Relaxed structures: Al4Se3S3

A uniaxial stress strained Al4Se3S3 along [001]. Positive strain is tensile. Indices refer to the conventional cell of the ordered crystal (Cm). The atoms and the rest of the lattice relaxed, so that the only stress is the imposed one.

Al4Se3S3 (Cm), -1% uniaxial strain along [001], relaxed in r2SCAN+D3(BJ):
{"group": "Cm", "cell": {"a": 19.248, "b": 3.668, "c": 6.242, "beta": 107.37}, "sites": [["Al", "2a", 0.0095, 0, 0.0065], ["Al", "2a", 0.2085, 0.5, 0.3677], ["Al", "2a", 0.2095, 0, 0.8665], ["Al", "2a", 0.4988, 0, 0.4931], ["S", "2a", 0.1292, 0, 0.1227], ["S", "2a", 0.2682, 0, 0.5869], ["S", "2a", 0.4559, 0, 0.1137], ["Se", "2a", 0.1245, 0.5, 0.6239], ["Se", "2a", 0.2787, 0.5, 0.0967], ["Se", "2a", 0.44, 0.5, 0.6138]]}

Al4Se3S3 (Cm), -1% uniaxial strain along [001], relaxed in rVV10:
{"group": "Cm", "cell": {"a": 19.359, "b": 3.729, "c": 6.342, "beta": 107.48}, "sites": [["Al", "2a", 0.0089, 0, 0.0062], ["Al", "2a", 0.2093, 0.5, 0.3692], ["Al", "2a", 0.2106, 0, 0.8672], ["Al", "2a", 0.4975, 0, 0.4912], ["S", "2a", 0.1293, 0, 0.1224], ["S", "2a", 0.2693, 0, 0.5879], ["S", "2a", 0.4549, 0, 0.1125], ["Se", "2a", 0.1246, 0.5, 0.6239], ["Se", "2a", 0.2803, 0.5, 0.0984], ["Se", "2a", 0.4381, 0.5, 0.6125]]}

Al4Se3S3 (Cm), -1% uniaxial strain along [001], relaxed in HSE06+D3(BJ):
{"group": "Cm", "cell": {"a": 18.857, "b": 3.634, "c": 6.179, "beta": 107.54}, "sites": [["Al", "2a", 0.0083, 0, 0.0039], ["Al", "2a", 0.2097, 0.5, 0.369], ["Al", "2a", 0.2106, 0, 0.8686], ["Al", "2a", 0.4969, 0, 0.4908], ["S", "2a", 0.1302, 0, 0.1245], ["S", "2a", 0.2708, 0, 0.59], ["S", "2a", 0.4532, 0, 0.1095], ["Se", "2a", 0.1248, 0.5, 0.6252], ["Se", "2a", 0.2818, 0.5, 0.0994], ["Se", "2a", 0.4365, 0.5, 0.6104]]}

Al4Se3S3 (Cm), -0.5% uniaxial strain along [001], relaxed in r2SCAN+D3(BJ):
{"group": "Cm", "cell": {"a": 19.276, "b": 3.662, "c": 6.274, "beta": 107.75}, "sites": [["Al", "2a", 0.0093, 0, 0.0069], ["Al", "2a", 0.2085, 0.5, 0.3675], ["Al", "2a", 0.2096, 0, 0.866], ["Al", "2a", 0.4988, 0, 0.4929], ["S", "2a", 0.1292, 0, 0.1218], ["S", "2a", 0.2682, 0, 0.5879], ["S", "2a", 0.4558, 0, 0.1139], ["Se", "2a", 0.1246, 0.5, 0.6227], ["Se", "2a", 0.2786, 0.5, 0.098], ["Se", "2a", 0.4402, 0.5, 0.6138]]}

Al4Se3S3 (Cm), -0.5% uniaxial strain along [001], relaxed in rVV10:
{"group": "Cm", "cell": {"a": 19.381, "b": 3.722, "c": 6.374, "beta": 107.87}, "sites": [["Al", "2a", 0.0087, 0, 0.0067], ["Al", "2a", 0.2093, 0.5, 0.3687], ["Al", "2a", 0.2107, 0, 0.8665], ["Al", "2a", 0.4974, 0, 0.4912], ["S", "2a", 0.1293, 0, 0.1217], ["S", "2a", 0.2694, 0, 0.5887], ["S", "2a", 0.4547, 0, 0.1127], ["Se", "2a", 0.1247, 0.5, 0.6229], ["Se", "2a", 0.2803, 0.5, 0.0996], ["Se", "2a", 0.4382, 0.5, 0.6125]]}

Al4Se3S3 (Cm), -0.5% uniaxial strain along [001], relaxed in HSE06+D3(BJ):
{"group": "Cm", "cell": {"a": 18.88, "b": 3.627, "c": 6.21, "beta": 107.94}, "sites": [["Al", "2a", 0.0113, 0, 0.9954], ["Al", "2a", 0.0226, 0.5, 0.5092], ["Al", "2a", 0.3087, 0.5, 0.1321], ["Al", "2a", 0.3097, 0, 0.6313], ["S", "2a", 0.0664, 0.5, 0.8903], ["S", "2a", 0.2485, 0.5, 0.4089], ["S", "2a", 0.3892, 0.5, 0.8766], ["Se", "2a", 0.0827, 0, 0.3895], ["Se", "2a", 0.2377, 0, 0.8992], ["Se", "2a", 0.3945, 0, 0.3762]]}

Al4Se3S3 (Cm), +0.5% uniaxial strain along [001], relaxed in r2SCAN+D3(BJ):
{"group": "Cm", "cell": {"a": 19.325, "b": 3.649, "c": 6.337, "beta": 108.44}, "sites": [["Al", "2a", 0.0091, 0, 0.0082], ["Al", "2a", 0.2083, 0.5, 0.3665], ["Al", "2a", 0.2099, 0, 0.8645], ["Al", "2a", 0.4987, 0, 0.4932], ["S", "2a", 0.1291, 0, 0.1203], ["S", "2a", 0.2682, 0, 0.5891], ["S", "2a", 0.4557, 0, 0.1148], ["Se", "2a", 0.1248, 0.5, 0.6206], ["Se", "2a", 0.2785, 0.5, 0.0998], ["Se", "2a", 0.4405, 0.5, 0.6144]]}

Al4Se3S3 (Cm), +0.5% uniaxial strain along [001], relaxed in rVV10:
{"group": "Cm", "cell": {"a": 19.447, "b": 3.709, "c": 6.438, "beta": 108.61}, "sites": [["Al", "2a", 0.0085, 0, 0.0082], ["Al", "2a", 0.2089, 0.5, 0.3673], ["Al", "2a", 0.2111, 0, 0.8647], ["Al", "2a", 0.4974, 0, 0.4918], ["S", "2a", 0.1291, 0, 0.1205], ["S", "2a", 0.2694, 0, 0.5896], ["S", "2a", 0.4547, 0, 0.1138], ["Se", "2a", 0.1249, 0.5, 0.6211], ["Se", "2a", 0.2801, 0.5, 0.1014], ["Se", "2a", 0.4386, 0.5, 0.613]]}

Al4Se3S3 (Cm), +0.5% uniaxial strain along [001], relaxed in HSE06+D3(BJ):
{"group": "Cm", "cell": {"a": 18.926, "b": 3.615, "c": 6.272, "beta": 108.63}, "sites": [["Al", "2a", 0.0115, 0, 0.9941], ["Al", "2a", 0.0227, 0.5, 0.5089], ["Al", "2a", 0.3085, 0.5, 0.1333], ["Al", "2a", 0.3098, 0, 0.6322], ["S", "2a", 0.0665, 0.5, 0.8892], ["S", "2a", 0.2485, 0.5, 0.4074], ["S", "2a", 0.3893, 0.5, 0.8788], ["Se", "2a", 0.0824, 0, 0.3887], ["Se", "2a", 0.2378, 0, 0.8971], ["Se", "2a", 0.3943, 0, 0.3788]]}

Al4Se3S3 (Cm), +1% uniaxial strain along [001], relaxed in r2SCAN+D3(BJ):
{"group": "Cm", "cell": {"a": 19.339, "b": 3.644, "c": 6.368, "beta": 108.74}, "sites": [["Al", "2a", 0.0104, 0, 0.991], ["Al", "2a", 0.0208, 0.5, 0.5065], ["Al", "2a", 0.3094, 0.5, 0.1363], ["Al", "2a", 0.3111, 0, 0.6342], ["S", "2a", 0.0638, 0.5, 0.8845], ["S", "2a", 0.2511, 0.5, 0.4106], ["S", "2a", 0.3903, 0.5, 0.8804], ["Se", "2a", 0.0788, 0, 0.3851], ["Se", "2a", 0.241, 0, 0.8996], ["Se", "2a", 0.3946, 0, 0.3803]]}

Al4Se3S3 (Cm), +1% uniaxial strain along [001], relaxed in rVV10:
{"group": "Cm", "cell": {"a": 19.464, "b": 3.703, "c": 6.47, "beta": 108.96}, "sites": [["Al", "2a", 0.0111, 0, 0.991], ["Al", "2a", 0.0221, 0.5, 0.508], ["Al", "2a", 0.308, 0.5, 0.1363], ["Al", "2a", 0.3106, 0, 0.6335], ["S", "2a", 0.0649, 0.5, 0.8857], ["S", "2a", 0.2499, 0.5, 0.4102], ["S", "2a", 0.3903, 0.5, 0.8799], ["Se", "2a", 0.0807, 0, 0.3867], ["Se", "2a", 0.2393, 0, 0.8978], ["Se", "2a", 0.3943, 0, 0.3796]]}

Al4Se3S3 (Cm), +1% uniaxial strain along [001], relaxed in HSE06+D3(BJ):
{"group": "Cm", "cell": {"a": 18.948, "b": 3.61, "c": 6.303, "beta": 108.9}, "sites": [["Al", "2a", 0.0078, 0, 0.0066], ["Al", "2a", 0.2097, 0.5, 0.3676], ["Al", "2a", 0.2109, 0, 0.8661], ["Al", "2a", 0.4967, 0, 0.4912], ["S", "2a", 0.1301, 0, 0.12], ["S", "2a", 0.2709, 0, 0.5931], ["S", "2a", 0.4529, 0, 0.1115], ["Se", "2a", 0.1251, 0.5, 0.6198], ["Se", "2a", 0.2814, 0.5, 0.1035], ["Se", "2a", 0.4373, 0.5, 0.6119]]}

Al4Se3S3 (Cm), +1% uniaxial strain along [001], other dimensions held, relaxed in r2SCAN+D3(BJ):
{"group": "Cm", "cell": {"a": 19.319, "b": 3.655, "c": 6.368, "beta": 108.27}, "sites": [["Al", "2a", 0.0091, 0, 0.01], ["Al", "2a", 0.2081, 0.5, 0.3648], ["Al", "2a", 0.2099, 0, 0.8627], ["Al", "2a", 0.4988, 0, 0.4948], ["S", "2a", 0.1291, 0, 0.1198], ["S", "2a", 0.2679, 0, 0.5865], ["S", "2a", 0.456, 0, 0.1178], ["Se", "2a", 0.1249, 0.5, 0.6203], ["Se", "2a", 0.2781, 0.5, 0.0974], ["Se", "2a", 0.441, 0.5, 0.6173]]}

Al4Se3S3 (Cm), +1% uniaxial strain along [001], other dimensions held, relaxed in rVV10:
{"group": "Cm", "cell": {"a": 19.432, "b": 3.716, "c": 6.47, "beta": 108.41}, "sites": [["Al", "2a", 0.0084, 0, 0.0102], ["Al", "2a", 0.2088, 0.5, 0.3655], ["Al", "2a", 0.2112, 0, 0.8628], ["Al", "2a", 0.4975, 0, 0.4936], ["S", "2a", 0.1291, 0, 0.1201], ["S", "2a", 0.2691, 0, 0.5866], ["S", "2a", 0.4549, 0, 0.117], ["Se", "2a", 0.1251, 0.5, 0.6208], ["Se", "2a", 0.2798, 0.5, 0.0988], ["Se", "2a", 0.4389, 0.5, 0.6161]]}

Al4Se3S3 (Cm), +1% uniaxial strain along [001], other dimensions held, relaxed in HSE06+D3(BJ):
{"group": "Cm", "cell": {"a": 18.917, "b": 3.621, "c": 6.303, "beta": 108.41}, "sites": [["Al", "2a", 0.0115, 0, 0.9926], ["Al", "2a", 0.0226, 0.5, 0.5075], ["Al", "2a", 0.3086, 0.5, 0.1347], ["Al", "2a", 0.3099, 0, 0.6335], ["S", "2a", 0.0661, 0.5, 0.8862], ["S", "2a", 0.2489, 0.5, 0.4099], ["S", "2a", 0.3893, 0.5, 0.8795], ["Se", "2a", 0.0819, 0, 0.3859], ["Se", "2a", 0.2382, 0, 0.8995], ["Se", "2a", 0.3943, 0, 0.3793]]}
